Relaxed structures from a DFT study of Mo on Al's site in MgAl2O4 (Fd-3m)

They can include metastable forms and reference structures, such as a clean host or a free molecule. Learned potentials proposed many of the starting structures, and made any amorphous part.

A periodic cell (Al23Mg12MoO48, charge +3), relaxed in HSE06:
84
Lattice="-8.0847 -4.0424 4.0424 -4.0424 4.0424 8.0847 -4.0424 8.0847 -4.0424" pbc="T T T"
O -5.908 6.164 -1.921
Al -4.041 6.151 -1.934
O -9.992 3.946 -0.09
O -4.141 6.168 -0.092
O -5.944 7.959 -0.117
Al -2.02 2.019 0.017
Al -8.066 4.042 -0.017
Al -6.061 6.063 0
O -3.92 1.91 0.113
O -6.179 4.168 0.117
O -7.982 5.959 0.093
Mg -7.012 9.158 0.935
Mg -7.041 0.997 1.015
Mg -11.117 5.093 1.008
O -3.919 0.104 1.906
O -10.258 1.861 1.866
O -2.131 1.911 1.915
O -7.993 4.138 1.909
Al -8.082 5.974 1.935
O -6.215 5.963 1.921
Al -2.027 0.018 2.011
Al -4.04 2.021 2.021
Al -6.054 4.024 2.031
O -8.188 -0.095 2.126
Al -10.021 -0.012 2.106
O -5.95 2.131 2.127
O -12.215 3.946 2.133
O -4.162 3.938 2.137
O -8.153 8.015 2.148
O -9.949 6.224 2.176
Mg -5.055 -0.998 3.001
Mg -9.091 2.991 3.034
Mg -4.976 7.013 2.973
O -8.198 -1.895 3.927
O -9.999 -0.096 3.938
O -4.161 2.132 3.93
O -5.956 3.926 3.933
Al -8.084 0 4.042
Al -6.061 2.023 4.025
Al -4.038 4.042 4.04
Al -10.191 5.975 4.043
O -8.161 6.19 3.962
O -9.977 8.014 3.97
Mo -8.083 8.086 4.04
O -6.167 0.095 4.147
Al -12.141 4.042 4.058
O -10.215 4.139 4.131
O -12.033 5.959 4.142
O -6.188 8.158 4.113
O -8.005 9.98 4.121
O -7.967 1.895 4.158
Mg -11.11 0.997 5.085
Mg -7.018 4.995 5.106
Mg -11.189 9.158 5.111
O -12.008 4.168 5.946
O -10.204 5.964 5.909
O -8.009 8.156 5.936
Al -6.148 0.012 5.979
O -7.979 0.095 5.958
O -6.164 1.874 5.961
O -3.931 4.159 5.958
Al -8.101 2.024 6.064
Al -10.094 4.024 6.071
Al -12.125 6.064 6.063
O -9.998 2.132 6.175
O -8.192 3.926 6.169
O -14.045 6.164 6.217
O -5.959 6.21 6.166
O -12.242 7.96 6.181
Mg -5.105 3.09 7.02
Mg -9.125 -0.997 7.07
Mg -9.151 7.013 7.148
O -8.196 2.132 7.964
O -9.988 3.938 7.963
O -12.216 6.168 7.984
Al -10.104 2.021 8.085
Al -8.085 4.043 8.087
Al -14.057 6.151 8.084
O -10.22 0.104 8.207
O -12.012 1.91 8.205
O -6.167 4.159 8.193
O -10.21 1.911 9.994
Al -10.113 0.018 10.099
Al -12.108 2.019 10.105

A periodic cell (Al23Mg12MoO48, charge +2, net moment 1 μB), relaxed in HSE06:
84
Lattice="-8.0847 -4.0424 4.0424 -4.0424 4.0424 8.0847 -4.0424 8.0847 -4.0424" pbc="T T T"
Al -4.03 6.164 -1.966
O -5.918 6.168 -1.925
O -9.978 3.946 -0.096
O -4.148 6.17 -0.105
O -5.953 7.961 -0.116
Al -2.023 2.021 0.005
Al -8.064 4.041 -0.018
Al -6.062 6.064 0
O -3.927 1.912 0.11
O -6.17 4.166 0.115
O -7.975 5.958 0.104
Mg -7.048 1.006 1.01
Mg -11.119 5.076 0.996
Mg -7.017 9.149 0.956
O -3.926 0.105 1.907
O -10.239 1.887 1.912
O -2.134 1.914 1.91
O -7.979 4.124 1.905
O -6.205 5.959 1.924
Al -2.03 0.015 2.012
Al -4.04 2.021 2.021
Al -6.05 4.027 2.03
Al -8.093 5.963 1.965
O -8.167 -0.101 2.136
Al -10.009 0.006 2.066
O -5.946 2.129 2.132
O -4.155 3.937 2.135
O -12.228 3.961 2.138
O -9.969 6.198 2.13
O -8.161 8.006 2.15
Mg -5.055 -1.003 3.016
Mg -9.089 3.009 3.046
Mg -5.003 7.037 3.007
O -8.202 -1.9 3.925
O -9.999 -0.098 3.922
O -4.154 2.13 3.932
O -5.95 3.925 3.937
O -8.22 6.112 3.932
O -10.065 7.946 3.936
Al -8.082 0 4.042
Al -6.057 2.022 4.037
Al -4.035 4.043 4.043
Al -10.176 5.998 4.034
Mo -8.082 8.085 4.042
Al -12.143 4.044 4.06
O -10.229 4.138 4.138
O -12.04 5.946 4.147
O -6.1 8.223 4.149
O -6.166 0.098 4.162
O -7.963 1.901 4.159
O -7.945 10.057 4.152
Mg -11.111 1.003 5.068
Mg -7.038 5.014 5.082
Mg -11.162 9.132 5.078
O -7.998 0.101 5.948
O -10.216 5.95 5.928
O -8.004 8.163 5.934
Al -6.156 -0.006 6.018
O -6.168 1.878 5.966
O -12.017 4.157 5.951
O -3.93 4.155 5.958
Al -8.099 2.028 6.064
Al -10.104 4.03 6.068
Al -12.125 6.064 6.063
O -10 2.133 6.173
O -8.193 3.93 6.168
O -14.035 6.177 6.198
O -5.955 6.206 6.16
O -12.233 7.97 6.176
Mg -5.085 3.071 7.044
Mg -9.117 -1.006 7.074
Mg -9.148 7.02 7.129
O -8.198 2.134 7.966
O -9.992 3.936 7.966
O -12.21 6.181 7.98
Al -10.104 2.021 8.084
Al -8.088 4.042 8.084
Al -14.075 6.129 8.093
O -10.216 0.106 8.203
O -12.01 1.908 8.203
O -6.173 4.16 8.19
O -10.207 1.91 9.996
Al -10.104 0.012 10.101
Al -12.109 2.015 10.105

A periodic cell (Al23Mg12MoO48, charge +1, net moment 2 μB), relaxed in HSE06:
84
Lattice="-8.0847 -4.0424 4.0424 -4.0424 4.0424 8.0847 -4.0424 8.0847 -4.0424" pbc="T T T"
Al -4.019 6.129 -1.962
O -5.929 6.17 -1.918
O -9.971 3.953 -0.112
O -4.153 6.187 -0.084
O -5.962 7.966 -0.109
Al -2.022 2.021 0.004
Al -8.06 4.042 -0.023
Al -6.061 6.064 0
O -3.926 1.91 0.111
O -6.161 4.162 0.109
O -7.97 5.94 0.083
Mg -7.06 1.01 1.013
Mg -11.134 5.045 0.99
Mg -7.056 9.118 0.982
O -3.928 0.107 1.908
O -10.196 1.923 1.928
O -2.134 1.91 1.911
O -7.971 4.132 1.889
O -6.194 5.957 1.918
Al -2.025 0.005 2.02
Al -4.04 2.021 2.021
Al -6.055 4.037 2.022
Al -8.104 5.998 1.961
O -8.22 7.931 2.048
O -8.178 -0.103 2.141
Al -10.047 0.022 2.078
O -5.947 2.133 2.131
O -4.153 3.936 2.134
O -10.011 6.162 2.114
O -12.237 3.953 2.153
Mg -5.053 -1.01 3.019
Mg -5.022 7.051 3.015
Mg -9.073 3.04 3.052
O -8.203 -1.912 3.922
O -9.984 -0.103 3.946
O -4.154 2.132 3.931
O -5.951 3.929 3.934
O -8.237 6.071 3.888
O -10.077 7.931 3.905
Al -8.082 0 4.042
Al -6.059 2.021 4.038
Al -4.039 4.042 4.041
Al -10.164 5.998 4.021
Mo -8.082 8.085 4.043
O -6.181 0.103 4.138
Al -12.147 4.042 4.064
O -7.963 1.912 4.162
O -10.236 4.131 4.154
O -12.042 5.94 4.155
O -6.088 8.239 4.179
O -7.929 10.099 4.197
Mg -11.112 1.01 5.065
Mg -7.057 5.029 5.068
Mg -11.143 9.118 5.069
O -7.987 0.103 5.944
O -10.207 5.957 5.931
Al -6.119 -0.022 6.006
O -6.162 1.884 5.963
O -12.016 4.162 5.964
O -3.932 4.156 5.953
O -7.946 8.239 6.037
Al -8.087 2.021 6.066
Al -10.102 4.037 6.069
Al -12.125 6.064 6.063
O -9.994 2.133 6.178
O -8.191 3.929 6.174
O -14.043 6.171 6.196
O -5.961 6.201 6.164
O -12.234 7.965 6.163
Mg -9.106 -1.01 7.071
Mg -5.066 3.056 7.059
Mg -9.109 7.052 7.103
O -8.194 2.132 7.97
O -9.991 3.935 7.972
O -12.209 6.187 7.972
Al -10.104 2.021 8.084
Al -8.084 4.042 8.086
Al -14.087 6.129 8.106
O -10.216 0.107 8.197
O -12.014 1.91 8.199
O -6.172 4.156 8.193
O -10.213 1.91 9.991
Al -10.105 0.006 10.1
Al -12.121 2.021 10.103

A periodic cell (Al23Mg12MoO48, net moment 3 μB), relaxed in HSE06:
84
Lattice="-8.0847 -4.0424 4.0424 -4.0424 4.0424 8.0847 -4.0424 8.0847 -4.0424" pbc="T T T"
Al -3.999 6.113 -1.968
Al -6.059 8.083 -2.019
O -5.927 6.169 -1.917
O -9.953 3.953 -0.123
O -4.153 6.197 -0.074
O -5.964 7.966 -0.108
Al -2.013 2.021 -0.001
Al -8.049 4.041 -0.028
Al -6.055 6.062 -0.001
O -3.921 1.907 0.111
O -6.145 4.158 0.105
O -7.958 5.928 0.071
Mg -7.065 1.012 1.012
Mg -11.136 5.012 0.982
Mg -7.066 9.102 1.001
O -3.925 0.106 1.91
O -2.129 1.908 1.911
O -10.168 1.953 1.95
O -7.955 4.129 1.876
O -6.182 5.956 1.915
Al -4.034 2.02 2.02
Al -6.051 4.042 2.017
Al -8.11 6.011 1.965
O -8.251 7.907 1.975
Al -10.049 0.037 2.068
O -5.939 2.133 2.129
O -4.142 3.934 2.13
O -10.027 6.13 2.091
O -8.162 -0.109 2.153
O -12.24 3.953 2.165
Mg -5.047 -1.014 3.029
Mg -5.035 7.065 3.031
Mg -9.058 3.07 3.059
O -8.194 -1.925 3.923
O -4.146 2.133 3.929
O -5.942 3.93 3.931
O -8.251 6.015 3.866
O -10.142 7.907 3.867
O -9.965 -0.109 3.955
Al -8.076 -0.001 4.041
Al -6.054 2.019 4.041
Al -4.032 4.041 4.039
Al -10.152 6.011 4.007
Mo -8.075 8.085 4.042
O -6.188 0.107 4.128
Al -12.146 4.042 4.069
O -7.957 1.922 4.16
O -10.242 4.129 4.163
O -12.046 5.928 4.16
O -6.009 8.26 4.216
O -7.901 10.153 4.216
Mg -11.105 1.012 5.052
Mg -7.06 5.041 5.057
Mg -11.117 9.102 5.052
O -7.99 0.107 5.93
O -3.923 4.153 5.949
O -10.202 5.955 5.935
Al -6.103 -0.039 6.014
O -6.16 1.892 5.958
O -12.012 4.158 5.972
Al -8.077 2.02 6.064
Al -10.101 4.042 6.067
Al -12.119 6.062 6.062
Al -14.136 8.082 6.058
O -7.902 8.26 6.109
O -9.988 2.132 6.178
O -8.186 3.93 6.175
O -14.035 6.169 6.19
O -5.95 6.19 6.167
O -12.225 7.966 6.153
Mg -9.088 -1.014 7.07
Mg -5.05 3.042 7.068
Mg -9.086 7.065 7.082
O -8.188 2.133 7.972
O -9.987 3.934 7.975
O -12.192 6.197 7.965
Al -10.097 2.02 8.083
Al -8.078 4.041 8.085
Al -14.086 6.113 8.118
O -10.208 0.106 8.192
O -12.006 1.907 8.196
O -6.169 4.153 8.194
O -10.207 1.907 9.989
Al -12.118 2.021 10.104

A periodic cell (Al23Mg12MoO48, charge -1, net moment 2 μB), relaxed in HSE06:
84
Lattice="-8.0847 -4.0424 4.0424 -4.0424 4.0424 8.0847 -4.0424 8.0847 -4.0424" pbc="T T T"
Al -3.994 6.117 -1.976
Al -6.067 8.081 -2.011
O -5.939 6.181 -1.914
O -9.93 3.974 -0.136
O -4.171 6.201 -0.065
O -5.987 7.968 -0.096
Al -2.017 2.021 -0.004
Al -8.04 4.049 -0.043
Al -6.061 6.064 0
O -3.928 1.907 0.108
O -6.136 4.159 0.096
O -7.952 5.926 0.065
Mg -7.085 1.015 1.01
Mg -11.156 4.975 0.966
Mg -7.084 9.098 1.027
O -3.936 0.11 1.911
O -2.137 1.91 1.913
O -7.947 4.119 1.856
O -6.184 5.946 1.913
O -8.277 7.886 1.944
O -10.154 1.979 1.993
Al -4.04 2.021 2.021
Al -6.056 4.046 2.011
Al -8.129 6.01 1.976
O -10.054 6.106 2.049
Al -10.056 0.055 2.059
O -5.943 2.133 2.129
O -4.145 3.933 2.131
O -8.155 -0.114 2.167
O -12.26 3.966 2.186
Mg -5.053 -1.017 3.04
Mg -9.052 3.11 3.076
Mg -5.091 7.081 3.062
O -8.322 5.929 3.835
O -10.227 7.842 3.835
O -8.201 -1.933 3.925
O -4.153 2.135 3.934
O -5.95 3.936 3.932
O -9.966 -0.113 3.96
Al -8.082 0 4.042
Al -6.064 2.022 4.046
Al -4.042 4.044 4.044
Al -10.167 6.002 3.989
Mo -8.083 8.084 4.042
O -6.199 0.113 4.124
Al -12.168 4.036 4.085
O -7.964 1.934 4.159
O -10.278 4.111 4.178
O -12.075 5.908 4.17
O -5.937 8.328 4.25
O -7.843 10.24 4.25
Mg -11.113 1.017 5.044
Mg -7.083 5.083 5.037
Mg -11.074 9.089 5.022
O -8.01 0.114 5.918
O -10.217 5.945 5.943
Al -6.109 -0.055 6.026
O -6.174 1.897 5.955
O -3.929 4.147 5.953
O -12.033 4.151 5.992
Al -8.08 2.024 6.061
Al -10.119 4.045 6.07
Al -12.125 6.064 6.063
O -12.217 7.976 6.135
Al -14.131 8.082 6.056
O -7.888 8.283 6.14
O -9.995 2.133 6.182
O -8.194 3.937 6.174
O -14.034 6.182 6.183
O -5.948 6.188 6.172
Mg -9.081 -1.015 7.074
Mg -5.04 3.002 7.09
Mg -9.082 7.071 7.057
O -8.19 2.134 7.972
O -9.993 3.933 7.981
O -12.175 6.22 7.956
Al -10.104 2.021 8.084
Al -8.081 4.041 8.083
Al -14.083 6.125 8.138
O -10.214 0.11 8.188
O -12.018 1.908 8.197
O -6.173 4.149 8.195
O -10.213 1.909 9.987
Al -12.127 2.019 10.108

A periodic cell (Al23Mg12MoO48, charge -2, net moment 1 μB), relaxed in HSE06:
84
Lattice="-8.0847 -4.0424 4.0424 -4.0424 4.0424 8.0847 -4.0424 8.0847 -4.0424" pbc="T T T"
Al -3.995 6.146 -1.954
Al -6.08 8.097 -1.977
O -5.951 6.222 -1.868
O -9.876 4.006 -0.163
Al -8.01 4.058 -0.063
Al -2.03 2.006 -0.02
Al -6.067 6.089 0.021
O -4.175 6.228 -0.035
O -6.015 7.999 -0.039
O -3.936 1.904 0.098
O -6.11 4.162 0.098
O -7.937 5.911 0.053
Mg -11.203 4.885 0.925
Mg -7.09 1.014 1.01
Mg -7.145 9.105 1.15
O -7.933 4.118 1.848
O -8.37 7.809 1.837
O -3.946 0.113 1.912
O -2.151 1.915 1.909
O -6.185 5.949 1.92
Al -10.089 0.077 2.039
O -10.115 1.987 2.012
Al -4.047 2.019 2.023
Al -6.054 4.053 2.005
O -10.101 6.027 2.026
Al -8.158 6.003 1.965
O -8.183 -0.126 2.14
O -5.946 2.133 2.124
O -4.145 3.928 2.134
O -12.291 4.006 2.252
Mg -5.046 -1.027 3.056
Mg -9.055 3.142 3.073
Mg -5.114 7.099 3.07
O -8.32 5.98 3.808
O -10.292 7.808 3.757
O -8.222 -1.949 3.906
O -9.987 -0.126 3.944
O -4.165 2.127 3.941
O -5.962 3.937 3.923
Al -8.116 -0.003 4.012
Al -6.086 2.017 4.032
Al -10.163 6.002 3.969
Mo -8.157 8.231 3.974
O -6.249 0.102 4.078
O -7.994 1.934 4.133
Al -4.049 4.031 4.051
Al -12.191 4.058 4.118
O -10.279 4.118 4.194
O -12.075 5.91 4.191
O -5.988 8.346 4.239
O -7.781 10.444 4.346
Mg -11.118 1.014 5.037
Mg -7.112 5.087 5.015
Mg -10.976 9.105 4.983
O -8.049 0.102 5.878
O -6.224 1.894 5.904
O -10.208 5.949 5.943
Al -6.152 -0.101 5.976
Al -8.095 2.016 6.042
O -3.935 4.136 5.95
O -12.03 4.162 6.017
Al -14.105 8.097 6.048
Al -10.123 4.052 6.074
Al -12.107 6.088 6.061
O -5.979 6.19 6.149
O -12.167 7.999 6.113
O -7.888 8.347 6.142
O -10.004 2.133 6.181
O -8.205 3.936 6.166
O -13.996 6.221 6.177
Mg -9.058 7.099 7.013
Mg -9.071 -1.027 7.081
Mg -5.033 2.896 7.095
O -8.187 2.127 7.963
O -9.994 3.928 7.983
O -12.163 6.228 7.952
Al -10.104 2.018 8.081
Al -8.077 4.031 8.079
Al -14.082 6.146 8.134
O -10.216 0.113 8.181
O -12.03 1.904 8.191
O -6.178 4.137 8.192
O -10.219 1.914 9.977
Al -12.147 2.006 10.098

A periodic cell (Al23Mg12MoO48, charge -3), relaxed in HSE06:
84
Lattice="-8.0847 -4.0424 4.0424 -4.0424 4.0424 8.0847 -4.0424 8.0847 -4.0424" pbc="T T T"
Al -6.087 8.105 -1.952
Al -4.01 6.142 -1.945
O -5.964 6.248 -1.826
O -9.842 4.015 -0.181
Al -7.988 4.059 -0.078
Al -2.026 1.993 -0.022
O -7.93 5.898 0.049
Al -6.073 6.104 0.039
O -4.18 6.235 -0.013
O -6.032 8.014 0.001
O -3.938 1.904 0.094
O -6.093 4.165 0.1
Mg -11.22 4.816 0.908
Mg -7.096 1.007 1.013
Mg -7.178 9.107 1.248
O -7.92 4.113 1.844
O -8.423 7.762 1.771
O -3.952 0.118 1.917
O -2.151 1.919 1.915
O -6.187 5.947 1.928
Al -10.088 0.08 2.037
O -10.097 1.991 2.021
Al -4.045 2.02 2.027
Al -6.048 4.058 2.001
O -10.108 5.953 2.017
Al -8.182 5.992 1.96
O -8.178 -0.142 2.142
O -5.946 2.136 2.116
O -4.139 3.928 2.136
O -12.31 4.016 2.285
Mg -5.041 -1.028 3.076
Mg -9.062 3.163 3.064
Mg -5.137 7.111 3.077
O -10.372 7.755 3.698
O -8.321 6.01 3.81
O -8.218 -1.966 3.907
O -9.98 -0.141 3.948
O -4.17 2.125 3.943
O -5.964 3.945 3.913
Al -10.17 5.99 3.948
Mo -8.212 8.323 3.937
Al -8.119 -0.008 4.005
Al -6.101 2.023 4.016
O -6.266 0.111 4.058
O -8.017 1.938 4.107
Al -4.046 4.024 4.06
Al -12.207 4.058 4.14
O -10.284 4.111 4.206
O -12.083 5.894 4.201
O -5.968 8.354 4.265
O -7.734 10.531 4.393
Mg -11.114 1.006 5.026
Mg -7.118 5.094 5.01
Mg -10.869 9.104 4.951
O -8.068 0.112 5.856
O -6.269 1.924 5.856
O -10.204 5.942 5.942
Al -6.152 -0.066 5.974
Al -8.109 2.022 6.025
O -3.928 4.127 5.953
O -12.027 4.161 6.037
Al -14.081 8.101 6.043
Al -10.127 4.055 6.079
Al -12.091 6.1 6.058
O -5.976 6.178 6.149
O -12.129 8.01 6.097
O -10.01 2.133 6.18
O -8.214 3.943 6.162
O -13.961 6.241 6.171
O -7.855 8.36 6.177
Mg -9.055 7.116 6.982
Mg -9.044 -1.026 7.086
Mg -5.027 2.79 7.108
O -12.141 6.233 7.949
O -8.182 2.124 7.957
O -9.991 3.925 7.988
Al -10.097 2.016 8.083
Al -8.068 4.024 8.08
Al -14.071 6.142 8.125
O -10.209 0.114 8.177
O -12.03 1.901 8.191
O -6.175 4.13 8.199
O -10.212 1.916 9.976
Al -12.147 1.99 10.101

A periodic cell (Al23Mg12MoO48, charge +3), relaxed in DD-RSH-CAM:
84
Lattice="-8.0847 -4.0424 4.0424 -4.0424 4.0424 8.0847 -4.0424 8.0847 -4.0424" pbc="T T T"
O -5.906 6.17 -1.915
Al -4.043 6.154 -1.932
O -9.988 3.941 -0.094
O -4.144 6.172 -0.098
O -5.94 7.957 -0.12
Al -2.021 2.019 0.018
Al -8.065 4.042 -0.017
Al -6.061 6.063 0
O -3.918 1.907 0.117
O -6.183 4.17 0.12
O -7.979 5.955 0.099
Mg -7.009 9.163 0.933
Mg -7.041 0.998 1.015
Mg -11.118 5.091 1.006
O -3.916 0.107 1.903
O -10.264 1.857 1.86
O -2.135 1.908 1.911
O -7.989 4.143 1.906
Al -8.079 5.97 1.933
O -6.217 5.957 1.915
Al -2.028 0.02 2.011
Al -4.04 2.021 2.021
Al -6.052 4.022 2.031
O -8.193 -0.098 2.13
Al -10.018 -0.014 2.109
O -5.946 2.134 2.131
O -12.219 3.941 2.136
O -4.165 3.934 2.14
O -9.943 6.229 2.181
O -8.151 8.017 2.162
Mg -5.056 -0.998 3.001
Mg -9.09 2.993 3.035
Mg -4.975 7.008 2.97
O -8.202 -1.891 3.923
O -9.995 -0.098 3.933
O -4.163 2.136 3.925
O -5.952 3.921 3.931
Al -8.084 0 4.042
Al -6.06 2.024 4.024
Al -4.037 4.043 4.039
Al -10.193 5.972 4.045
O -8.158 6.204 3.965
O -9.963 8.016 3.972
Mo -8.083 8.086 4.039
Al -12.142 4.042 4.059
O -10.219 4.144 4.136
O -12.027 5.956 4.146
O -6.202 8.156 4.111
O -8.008 9.967 4.119
O -6.171 0.098 4.151
O -7.964 1.89 4.161
Mg -11.11 0.998 5.085
Mg -7.014 4.991 5.111
Mg -11.191 9.162 5.115
O -12.005 4.17 5.941
O -10.21 5.958 5.907
O -8.011 8.155 5.922
Al -6.151 0.013 5.976
O -7.975 0.098 5.954
O -6.169 1.87 5.956
O -3.929 4.163 5.954
Al -8.101 2.024 6.065
Al -10.094 4.023 6.073
Al -12.125 6.064 6.063
O -9.994 2.135 6.179
O -8.195 3.921 6.173
O -14.04 6.17 6.219
O -5.955 6.214 6.17
O -12.245 7.958 6.185
Mg -5.11 3.094 7.015
Mg -9.125 -0.998 7.069
Mg -9.154 7.009 7.149
O -8.2 2.136 7.962
O -9.985 3.935 7.96
O -12.222 6.172 7.98
Al -10.104 2.021 8.085
Al -8.086 4.042 8.088
Al -14.055 6.154 8.082
O -10.223 0.108 8.209
O -12.008 1.907 8.207
O -6.171 4.163 8.196
O -10.214 1.908 9.991
Al -10.114 0.02 10.097
Al -12.107 2.019 10.104

A periodic cell (Al23Mg12MoO48, charge +2, net moment 1 μB), relaxed in DD-RSH-CAM:
84
Lattice="-8.0847 -4.0424 4.0424 -4.0424 4.0424 8.0847 -4.0424 8.0847 -4.0424" pbc="T T T"
Al -4.031 6.168 -1.966
O -5.915 6.174 -1.92
O -9.975 3.939 -0.099
O -4.151 6.175 -0.112
O -5.948 7.959 -0.119
Al -2.023 2.021 0.004
Al -8.064 4.039 -0.019
Al -6.062 6.064 0
O -3.924 1.908 0.114
O -6.175 4.168 0.118
O -7.972 5.952 0.111
Mg -7.048 1.007 1.011
Mg -11.119 5.075 0.995
Mg -7.014 9.153 0.953
O -3.922 0.109 1.903
O -10.244 1.883 1.91
O -2.138 1.91 1.905
O -7.976 4.129 1.901
O -6.208 5.953 1.919
Al -2.031 0.016 2.012
Al -4.04 2.021 2.021
Al -6.049 4.026 2.03
Al -8.092 5.959 1.966
O -8.171 -0.105 2.14
Al -10.005 0.005 2.068
O -5.942 2.133 2.136
O -4.158 3.933 2.139
O -12.232 3.956 2.141
O -9.964 6.202 2.132
O -8.158 8.008 2.165
Mg -5.054 -1.004 3.017
Mg -9.089 3.01 3.047
Mg -5.003 7.038 3.006
O -8.205 -1.897 3.922
O -9.996 -0.101 3.917
O -4.156 2.135 3.928
O -5.946 3.92 3.934
O -8.218 6.125 3.931
O -10.05 7.946 3.932
Al -8.083 0 4.042
Al -6.057 2.022 4.038
Al -4.035 4.044 4.042
Al -10.174 5.999 4.034
Mo -8.082 8.085 4.042
Al -12.143 4.045 4.061
O -10.233 4.146 4.141
O -12.032 5.944 4.15
O -6.17 0.101 4.167
O -7.96 1.897 4.162
O -6.115 8.224 4.152
O -7.947 10.045 4.153
Mg -11.111 1.004 5.068
Mg -7.038 5.011 5.084
Mg -11.163 9.131 5.078
O -7.995 0.105 5.944
O -12.013 4.16 5.946
O -10.222 5.946 5.926
O -8.007 8.162 5.919
Al -6.161 -0.005 6.016
O -6.173 1.875 5.963
O -3.926 4.16 5.954
Al -8.099 2.028 6.064
Al -10.104 4.03 6.069
Al -12.125 6.064 6.063
O -9.996 2.137 6.176
O -8.197 3.925 6.173
O -14.028 6.181 6.201
O -5.95 6.209 6.163
O -12.237 7.967 6.18
Mg -5.085 3.074 7.043
Mg -9.118 -1.006 7.073
Mg -9.151 7.016 7.131
O -8.202 2.137 7.963
O -9.988 3.933 7.963
O -12.218 6.184 7.977
Al -10.104 2.021 8.084
Al -8.088 4.041 8.084
Al -14.076 6.128 8.093
O -10.22 0.11 8.206
O -12.006 1.906 8.205
O -6.177 4.164 8.193
O -10.212 1.906 9.993
Al -10.103 0.012 10.1
Al -12.108 2.014 10.105

A periodic cell (Al23Mg12MoO48, charge +1, net moment 2 μB), relaxed in DD-RSH-CAM:
84
Lattice="-8.0847 -4.0424 4.0424 -4.0424 4.0424 8.0847 -4.0424 8.0847 -4.0424" pbc="T T T"
Al -4.02 6.13 -1.962
O -5.927 6.174 -1.914
O -9.969 3.948 -0.115
O -4.156 6.191 -0.09
O -5.957 7.962 -0.114
Al -2.022 2.021 0.004
Al -8.062 4.042 -0.021
Al -6.061 6.064 0
O -3.923 1.906 0.116
O -6.166 4.165 0.113
O -7.967 5.937 0.089
Mg -7.06 1.01 1.013
Mg -11.134 5.045 0.991
Mg -7.055 9.118 0.978
O -3.924 0.11 1.905
O -10.2 1.92 1.925
O -2.138 1.906 1.908
O -7.968 4.137 1.887
O -6.196 5.953 1.914
Al -2.025 0.006 2.019
Al -4.04 2.021 2.021
Al -6.055 4.037 2.023
Al -8.103 5.998 1.962
O -8.183 -0.106 2.145
Al -10.046 0.022 2.079
O -5.943 2.136 2.134
O -4.156 3.932 2.137
O -10.008 6.165 2.117
O -8.222 7.929 2.055
O -12.24 3.948 2.155
Mg -5.054 -1.01 3.019
Mg -5.018 7.052 3.015
Mg -9.074 3.04 3.051
O -8.206 -1.908 3.919
O -9.98 -0.106 3.942
O -4.158 2.136 3.926
O -5.947 3.924 3.93
O -8.238 6.078 3.887
O -10.069 7.929 3.903
Al -8.082 0 4.042
Al -6.059 2.021 4.038
Al -4.039 4.042 4.041
Al -10.163 5.998 4.022
Mo -8.082 8.085 4.042
O -6.185 0.106 4.142
Al -12.146 4.042 4.063
O -7.959 1.909 4.166
O -10.238 4.137 4.157
O -12.036 5.937 4.158
O -6.096 8.24 4.181
O -7.928 10.092 4.198
Mg -11.112 1.01 5.065
Mg -7.056 5.025 5.069
Mg -11.147 9.118 5.07
O -7.982 0.106 5.939
O -3.929 4.161 5.949
O -10.211 5.953 5.929
Al -6.12 -0.022 6.005
O -6.166 1.881 5.959
O -12.011 4.165 5.959
O -7.944 8.24 6.029
Al -8.087 2.021 6.066
Al -10.102 4.037 6.069
Al -12.125 6.063 6.063
O -9.991 2.136 6.182
O -8.194 3.924 6.178
O -14.039 6.174 6.198
O -5.957 6.204 6.168
O -12.239 7.962 6.168
Mg -9.106 -1.01 7.071
Mg -5.067 3.06 7.058
Mg -9.11 7.052 7.107
O -8.198 2.136 7.967
O -9.988 3.932 7.969
O -12.215 6.191 7.969
Al -10.104 2.021 8.084
Al -8.084 4.042 8.086
Al -14.087 6.13 8.105
O -10.22 0.11 8.2
O -12.009 1.907 8.202
O -6.176 4.161 8.196
O -10.217 1.906 9.987
Al -10.106 0.006 10.1
Al -12.121 2.021 10.103

A periodic cell (Al23Mg12MoO48, net moment 3 μB), relaxed in DD-RSH-CAM:
84
Lattice="-8.0847 -4.0424 4.0424 -4.0424 4.0424 8.0847 -4.0424 8.0847 -4.0424" pbc="T T T"
Al -3.999 6.113 -1.969
Al -6.059 8.082 -2.019
O -5.926 6.172 -1.913
O -9.951 3.948 -0.126
O -4.156 6.201 -0.08
O -5.959 7.962 -0.113
Al -2.013 2.021 0
Al -8.051 4.041 -0.026
Al -6.055 6.062 -0.001
O -3.917 1.903 0.116
O -6.15 4.162 0.11
O -7.955 5.924 0.077
Mg -7.066 1.012 1.012
Mg -11.135 5.014 0.983
Mg -7.067 9.099 0.995
O -3.922 0.109 1.906
O -10.171 1.949 1.947
O -2.132 1.904 1.907
O -7.952 4.134 1.874
O -6.184 5.953 1.912
Al -4.034 2.02 2.02
Al -6.051 4.043 2.017
Al -8.11 6.011 1.966
O -8.254 7.904 1.979
Al -10.049 0.037 2.069
O -5.936 2.136 2.132
O -4.146 3.931 2.134
O -10.023 6.133 2.094
O -8.167 -0.112 2.157
O -12.243 3.948 2.167
Mg -5.048 -1.014 3.03
Mg -5.029 7.067 3.033
Mg -9.059 3.068 3.058
O -8.198 -1.923 3.919
O -4.15 2.136 3.925
O -5.938 3.925 3.927
O -8.254 6.019 3.864
O -10.138 7.904 3.864
O -9.961 -0.112 3.95
Al -8.076 -0.001 4.041
Al -6.054 2.019 4.041
Al -4.032 4.041 4.039
Al -10.151 6.011 4.007
Mo -8.075 8.085 4.042
O -6.192 0.11 4.132
Al -12.144 4.042 4.067
O -7.954 1.92 4.164
O -10.244 4.134 4.166
O -12.04 5.924 4.163
O -6.013 8.263 4.219
O -7.899 10.148 4.218
Mg -11.105 1.012 5.052
Mg -7.061 5.036 5.056
Mg -11.122 9.1 5.051
O -7.985 0.11 5.926
O -3.92 4.157 5.945
O -10.206 5.953 5.933
Al -6.104 -0.04 6.014
O -6.163 1.89 5.954
O -12.007 4.162 5.967
Al -8.077 2.02 6.063
Al -10.1 4.042 6.067
Al -12.119 6.062 6.062
Al -14.137 8.082 6.059
O -7.899 8.262 6.104
O -9.985 2.136 6.181
O -8.19 3.926 6.18
O -14.031 6.172 6.192
O -5.947 6.192 6.171
O -12.23 7.962 6.158
Mg -9.087 -1.014 7.07
Mg -5.049 3.047 7.069
Mg -9.085 7.067 7.088
O -8.193 2.136 7.968
O -9.984 3.931 7.972
O -12.197 6.201 7.962
Al -10.097 2.02 8.083
Al -8.079 4.041 8.085
Al -14.087 6.113 8.118
O -10.211 0.11 8.196
O -12.001 1.903 8.2
O -6.173 4.157 8.198
O -10.21 1.904 9.985
Al -12.118 2.021 10.105
